Relaxed structures: CsNO2

In CsNO2, every N atom was replaced by P or As. Each began in the structure of CsNO2, and the atoms and the lattice relaxed within its symmetry.

CsNO2 (P3121), relaxed in r2SCAN (VASP):
{"group": "P3_121", "cell": {"a": 5.924, "c": 7.892}, "sites": [["Cs", "3a", 0, 0.3024, "2/3"], ["N", "3b", 0, 0.3153, "1/6"], ["O", "6c", 0.1085, 0.4844, 0.0513]]}

CsNO2 (P3121), relaxed in PBEsol (VASP):
{"group": "P3_121", "cell": {"a": 5.875, "c": 7.859}, "sites": [["Cs", "3a", 0, 0.3023, "2/3"], ["N", "3b", 0, 0.3106, "1/6"], ["O", "6c", 0.1078, 0.4803, 0.0499]]}

CsNO2 (P3121), relaxed in LDA (Quantum ESPRESSO):
{"group": "P3_121", "cell": {"a": 5.692, "c": 7.561}, "sites": [["Cs", "3a", 0, 0.2943, "2/3"], ["N", "3b", 0, 0.3163, "1/6"], ["O", "6c", 0.116, 0.4923, 0.0488]]}

CsNO2 (P3121), relaxed in TPSS (VASP):
{"group": "P3_121", "cell": {"a": 6.113, "c": 8.125}, "sites": [["Cs", "3a", 0, 0.3122, "2/3"], ["N", "3b", 0, 0.3083, "1/6"], ["O", "6c", 0.1021, 0.4716, 0.0523]]}

CsNO2 (P3121), relaxed in rMS-RPBEl (VASP):
{"group": "P3_121", "cell": {"a": 6.355, "c": 8.359}, "sites": [["Cs", "3a", 0, 0.3217, "2/3"], ["N", "3b", 0, 0.31, "1/6"], ["O", "6c", 0.0977, 0.4673, 0.055]]}

CsNO2 (P3121), relaxed in HSE06 (VASP):
{"group": "P3_121", "cell": {"a": 6.016, "c": 8.008}, "sites": [["Cs", "3a", 0, 0.3096, "2/3"], ["N", "3b", 0, 0.3105, "1/6"], ["O", "6c", 0.102, 0.4727, 0.0523]]}

CsNO2 (P3121), relaxed in revM06 (VASP):
{"group": "P3_121", "cell": {"a": 5.898, "c": 7.803}, "sites": [["Cs", "3a", 0, 0.3, "2/3"], ["N", "3b", 0, 0.3191, "1/6"], ["O", "6c", 0.1112, 0.4875, 0.0533]]}

CsPO2 (P3121), relaxed in PBEsol (VASP):
{"group": "P3_121", "cell": {"a": 6.25, "c": 7.884}, "sites": [["Cs", "3a", 0, 0.3252, "2/3"], ["O", "6c", 0.1277, 0.5484, 0.0302], ["P", "3b", 0, 0.3519, "1/6"]]}

CsPO2 (P3121), relaxed in TPSS (VASP):
{"group": "P3_121", "cell": {"a": 6.543, "c": 8.231}, "sites": [["Cs", "3a", 0, 0.3412, "2/3"], ["O", "6c", 0.1164, 0.5195, 0.0326], ["P", "3b", 0, 0.3369, "1/6"]]}

CsPO2 (P3121), relaxed in HSE06 (VASP):
{"group": "P3_121", "cell": {"a": 6.451, "c": 8.147}, "sites": [["Cs", "3a", 0, 0.337, "2/3"], ["O", "6c", 0.1172, 0.5224, 0.0335], ["P", "3b", 0, 0.3393, "1/6"]]}

CsPO2 (P3121), relaxed in revM06 (VASP):
{"group": "P3_121", "cell": {"a": 6.307, "c": 7.973}, "sites": [["Cs", "3a", 0, 0.3274, "2/3"], ["O", "6c", 0.1249, 0.538, 0.0347], ["P", "3b", 0, 0.3467, "1/6"]]}

CsAsO2 (P3121), unstable to distortion according to a learned potential, relaxed in PBEsol (VASP):
{"group": "P3_121", "cell": {"a": 6.238, "c": 7.565}, "sites": [["As", "3b", 0, 0.38, "1/6"], ["Cs", "3a", 0, 0.326, "2/3"], ["O", "6c", 0.1466, 0.6194, 0.0173]]}

CsAsO2 (P3121), unstable to distortion according to a learned potential, relaxed in LDA (Quantum ESPRESSO):
{"group": "P3_121", "cell": {"a": 6.058, "c": 7.354}, "sites": [["As", "3b", 0, 0.3756, "1/6"], ["Cs", "3a", 0, 0.3184, "2/3"], ["O", "6c", 0.1522, 0.6247, 0.013]]}

CsAsO2 (P3121), unstable to distortion according to a learned potential, relaxed in TPSS (VASP):
{"group": "P3_121", "cell": {"a": 6.441, "c": 7.803}, "sites": [["As", "3b", 0, 0.3845, "1/6"], ["Cs", "3a", 0, 0.3362, "2/3"], ["O", "6c", 0.1419, 0.6154, 0.0213]]}

CsAsO2 (P3121), unstable to distortion according to a learned potential, relaxed in rMS-RPBEl (VASP):
{"group": "P3_121", "cell": {"a": 6.775, "c": 8.189}, "sites": [["As", "3b", 0, 0.3813, "1/6"], ["Cs", "3a", 0, 0.3488, "2/3"], ["O", "6c", 0.1299, 0.5938, 0.0255]]}

CsAsO2 (P3121), unstable to distortion according to a learned potential, relaxed in HSE06 (VASP):
{"group": "P3_121", "cell": {"a": 6.407, "c": 7.802}, "sites": [["As", "3b", 0, 0.3797, "1/6"], ["Cs", "3a", 0, 0.3333, "2/3"], ["O", "6c", 0.1388, 0.6061, 0.0235]]}
